Computed properties of In4AlN2P3 (R3m)

This crystal was derived from In4AlN2As3 (R3m; itself made from InAs by substitution) by replacing As by P.

The DFT code relaxed the cell in r2SCAN, with the DFT code's soft PAW datasets, plane waves to 500 eV, Gaussian smearing of 0.1 eV. A copy was also relaxed with the hybrid HSE06, PBEsol and the machine-learned potential SevenNet-l3i5.

Computing times, on virtual CPUs of a shared AMD EPYC server
Method | k-points | One run
r2SCAN | 9×9×9 | 2.7 min on 1 CPU
PBEsol | 9×9×9 | 1.7 min on 1 CPU
r2SCAN+SOC | 9×9×9 | 1.8 min on 4 CPUs
HSE06 | 9×9×9 | 4.1 min on 16 CPUs
SevenNet-l3i5 | n/a | under 1 s on 1 CPU
One run is the wall time to compute the 10-atom cell from scratch, at fixed geometry with those k-points, plus any analysis of its bands, orbitals and charges, which differs between methods.

The formation energy's elemental references include orthorhombic P.

data_In4AlN2P3
_symmetry_space_group_name_H-M 'R3m'
_symmetry_Int_Tables_number 160
_cell_length_a 3.85
_cell_length_b 3.85
_cell_length_c 47.464
_cell_angle_alpha 90
_cell_angle_beta 90
_cell_angle_gamma 120
loop_
_atom_site_label
_atom_site_fract_x
_atom_site_fract_y
_atom_site_fract_z
N1 0 0 0.0016
N2 0 0 0.8028
Al1 0 0 0.8422
P1 0 0 0.6021
P2 0 0 0.1929
P3 0 0 0.403
In1 0 0 0.6557
In2 0 0 0.2462
In3 0 0 0.4564
In4 0 0 0.0472

Al has 1 N at 1.87 and 3 P at 2.37 Å.

Method | Formation energy (eV/atom) | Volume per atom (Å³) | Bulk modulus (GPa) | Highest TO phonon at Γ (cm⁻¹)
r2SCAN | −0.243 | 20.30 | n/a | 698
HSE06 | −0.150 | 20.20 | n/a | n/a
PBEsol | −0.115 | 20.09 | n/a | 679
SevenNet-l3i5 | −0.126 | 20.63 | 78 | 633

It has no band gap in r2SCAN. It has none in HSE06 either.

At 0 K, r2SCAN finds no imaginary vibration at the zone centre.